Relaxed structures: PbZnO2

In PbZnO2 at 8 GPa, every Zn atom was replaced by Mg, Ca or Cd. Each began in the structure of PbZnO2, and the atoms and the lattice relaxed at 8 GPa within its symmetry.

PbZnO2 (Pnma), at 8 GPa, relaxed in r2SCAN (our DFT code):
{"group": "Pnma", "cell": {"a": 5.815, "b": 3.41, "c": 10.897}, "sites": [["O", "4c", 0.1414, 0.25, 0.2461], ["O", "4c", 0.1706, 0.25, 0.5508], ["Pb", "4c", 0.0306, 0.25, 0.859], ["Zn", "4c", 0.038, 0.75, 0.6033]]}

PbZnO2 (Pnma), at 8 GPa, relaxed in vdW-DF3-opt2 (Quantum ESPRESSO):
{"group": "Pnma", "cell": {"a": 5.711, "b": 3.403, "c": 10.85}, "sites": [["O", "4c", 0.1318, 0.25, 0.2467], ["O", "4c", 0.192, 0.25, 0.5391], ["Pb", "4c", 0.0726, 0.25, 0.8593], ["Zn", "4c", 0.0671, 0.75, 0.6042]]}

PbZnO2 (Pnma), at 8 GPa, relaxed in r2SCAN+SOC (our DFT code):
{"group": "Pnma", "cell": {"a": 5.864, "b": 3.406, "c": 10.924}, "sites": [["O", "4c", 0.1464, 0.25, 0.2449], ["O", "4c", 0.1619, 0.25, 0.5545], ["Pb", "4c", 0.0151, 0.25, 0.8604], ["Zn", "4c", 0.0266, 0.75, 0.6042]]}

PbZnO2 (Pnma), at 8 GPa, relaxed in vdW-DF (SIESTA):
{"group": "Pnma", "cell": {"a": 5.818, "b": 3.468, "c": 11.062}, "sites": [["O", "4c", 0.1355, 0.25, 0.2484], ["O", "4c", 0.197, 0.25, 0.5331], ["Pb", "4c", 0.0823, 0.25, 0.8586], ["Zn", "4c", 0.0738, 0.75, 0.6036]]}

PbMgO2 (Pnma), at 8 GPa, relaxed in r2SCAN (our DFT code):
{"group": "Pnma", "cell": {"a": 5.748, "b": 3.686, "c": 10.1}, "sites": [["Mg", "4c", 0.0481, 0.75, 0.6067], ["O", "4c", 0.1396, 0.25, 0.5631], ["O", "4c", 0.1581, 0.25, 0.237], ["Pb", "4c", 0.0073, 0.25, 0.8602]]}

PbMgO2 (Pnma), at 8 GPa, relaxed in PBEsol (our DFT code):
{"group": "Pnma", "cell": {"a": 5.629, "b": 3.54, "c": 10.431}, "sites": [["Mg", "4c", 0.0596, 0.75, 0.607], ["O", "4c", 0.1504, 0.25, 0.2388], ["O", "4c", 0.1692, 0.25, 0.5459], ["Pb", "4c", 0.0424, 0.25, 0.862]]}

PbMgO2 (Pnma), at 8 GPa, relaxed in vdW-DF3-opt2 (Quantum ESPRESSO):
{"group": "Pnma", "cell": {"a": 5.652, "b": 3.546, "c": 10.47}, "sites": [["Mg", "4c", 0.0621, 0.75, 0.6069], ["O", "4c", 0.1494, 0.25, 0.2397], ["O", "4c", 0.1708, 0.25, 0.5446], ["Pb", "4c", 0.0474, 0.25, 0.8619]]}

PbMgO2 (Pnma), at 8 GPa, relaxed in vdW-DF (SIESTA) (doubtful: it relaxed to a cell whose proportions differ from the given one's by over 8%):
{"group": "Pnma", "cell": {"a": 5.746, "b": 3.562, "c": 10.794}, "sites": [["Mg", "4c", 0.0714, 0.75, 0.6068], ["O", "4c", 0.1486, 0.25, 0.243], ["O", "4c", 0.181, 0.25, 0.5369], ["Pb", "4c", 0.068, 0.25, 0.8612]]}

PbCaO2 (Pnma), at 8 GPa, relaxed in r2SCAN (our DFT code):
{"group": "Pnma", "cell": {"a": 5.679, "b": 3.617, "c": 12.057}, "sites": [["Ca", "4c", 0.0458, 0.75, 0.6137], ["O", "4c", 0.1217, 0.25, 0.2173], ["O", "4c", 0.2156, 0.25, 0.5358], ["Pb", "4c", 0.0479, 0.25, 0.8678]]}

PbCaO2 (Pnma), at 8 GPa, relaxed in PBEsol (our DFT code):
{"group": "Pnma", "cell": {"a": 5.655, "b": 3.584, "c": 11.92}, "sites": [["Ca", "4c", 0.055, 0.75, 0.6129], ["O", "4c", 0.1203, 0.25, 0.2197], ["O", "4c", 0.2218, 0.25, 0.5321], ["Pb", "4c", 0.0581, 0.25, 0.8673]]}

PbCaO2 (Pnma), at 8 GPa, relaxed in vdW-DF3-opt2 (Quantum ESPRESSO):
{"group": "Pnma", "cell": {"a": 5.692, "b": 3.601, "c": 11.938}, "sites": [["Ca", "4c", 0.058, 0.75, 0.6125], ["O", "4c", 0.1206, 0.25, 0.2209], ["O", "4c", 0.2231, 0.25, 0.531], ["Pb", "4c", 0.0606, 0.25, 0.8668]]}

PbCaO2 (Pnma), at 8 GPa, relaxed in r2SCAN+SOC (our DFT code):
{"group": "Pnma", "cell": {"a": 5.665, "b": 3.612, "c": 12.129}, "sites": [["Ca", "4c", 0.0385, 0.75, 0.6144], ["O", "4c", 0.1244, 0.25, 0.2162], ["O", "4c", 0.2109, 0.25, 0.538], ["Pb", "4c", 0.0417, 0.25, 0.8682]]}

PbCaO2 (Pnma), at 8 GPa, relaxed in vdW-DF (SIESTA):
{"group": "Pnma", "cell": {"a": 5.937, "b": 3.653, "c": 12.012}, "sites": [["Ca", "4c", 0.0714, 0.75, 0.6109], ["O", "4c", 0.1279, 0.25, 0.2284], ["O", "4c", 0.2232, 0.25, 0.5249], ["Pb", "4c", 0.0627, 0.25, 0.8651]]}

PbCdO2 (Pnma), at 8 GPa, relaxed in r2SCAN (our DFT code) (doubtful: two programs disagree under PBEsol):
{"group": "Pnma", "cell": {"a": 5.74, "b": 3.553, "c": 11.699}, "sites": [["Cd", "4c", 0.0525, 0.75, 0.6104], ["O", "4c", 0.1258, 0.25, 0.2242], ["O", "4c", 0.2246, 0.25, 0.5299], ["Pb", "4c", 0.0609, 0.25, 0.8635]]}

PbCdO2 (Pnma), at 8 GPa, relaxed in PBEsol (our DFT code) (doubtful: two programs disagree under PBEsol):
{"group": "Pnma", "cell": {"a": 5.715, "b": 3.514, "c": 11.592}, "sites": [["Cd", "4c", 0.0619, 0.75, 0.6088], ["O", "4c", 0.1249, 0.25, 0.2272], ["O", "4c", 0.2324, 0.25, 0.5254], ["Pb", "4c", 0.074, 0.25, 0.8623]]}

PbCdO2 (Pnma), at 8 GPa, relaxed in vdW-DF3-opt2 (Quantum ESPRESSO):
{"group": "Pnma", "cell": {"a": 5.78, "b": 3.522, "c": 11.674}, "sites": [["Cd", "4c", 0.0644, 0.75, 0.6086], ["O", "4c", 0.1258, 0.25, 0.2284], ["O", "4c", 0.2354, 0.25, 0.5235], ["Pb", "4c", 0.0748, 0.25, 0.862]]}

PbCdO2 (Pnma), at 8 GPa, relaxed in r2SCAN+SOC (our DFT code):
{"group": "Pnma", "cell": {"a": 5.726, "b": 3.552, "c": 11.773}, "sites": [["Cd", "4c", 0.0437, 0.75, 0.6116], ["O", "4c", 0.1275, 0.25, 0.2223], ["O", "4c", 0.2185, 0.25, 0.5335], ["Pb", "4c", 0.053, 0.25, 0.8645]]}

PbCdO2 (Pnma), at 8 GPa, relaxed in vdW-DF (SIESTA):
{"group": "Pnma", "cell": {"a": 5.978, "b": 3.551, "c": 11.844}, "sites": [["Cd", "4c", 0.076, 0.75, 0.6065], ["O", "4c", 0.1347, 0.25, 0.2365], ["O", "4c", 0.2363, 0.25, 0.5166], ["Pb", "4c", 0.0784, 0.25, 0.8597]]}
